Relaxed structures: LuNi2B2C

The amount of Cu in LuNi2B2C was varied, by putting it in place of one Ni atom in cells of 30 and 12 atoms. In each cell the atoms and the lattice relaxed.

Cu substituting for Ni in LuNi2B2C (I4/mmm), 10% Cu, relaxed in PBE:
{"group": "I-4", "cell": {"a": 7.763, "c": 10.623}, "sites": [["B", "4e", 0, 0, 0.3596], ["B", "8g", 0.101, 0.2999, 0.8575], ["B", "8g", 0.1031, 0.2925, 0.1374], ["C", "2b", 0, 0, 0.5], ["C", "8g", 0.0997, 0.3005, 0.9981], ["Cu", "2c", 0, 0.5, 0.25], ["Lu", "2a", 0, 0, 0], ["Lu", "8g", 0.1006, 0.299, 0.5026], ["Ni", "2d", 0, 0.5, 0.75], ["Ni", "8g", 0.0994, 0.8006, 0.7502], ["Ni", "8g", 0.0994, 0.7984, 0.2504]]}

Cu substituting for Ni in LuNi2B2C (I4/mmm), 25% Cu, relaxed in PBE:
12
Lattice="-3.472 3.472 0 3.4712 3.4712 0 1.7356 1.7356 -5.3623" pbc="T T T"
B 0.066 3.478 -3.883
B 3.405 3.464 -3.883
Ni 0 1.736 -2.681
Cu -1.736 3.472 -2.681
Ni 1.735 3.471 -2.681
Ni -0.001 5.207 -2.681
B 1.742 1.802 -1.48
B 1.728 5.141 -1.48
Lu -0.005 0.005 0
C -1.737 1.737 0
Lu 0.004 3.467 0
C -1.736 5.207 0
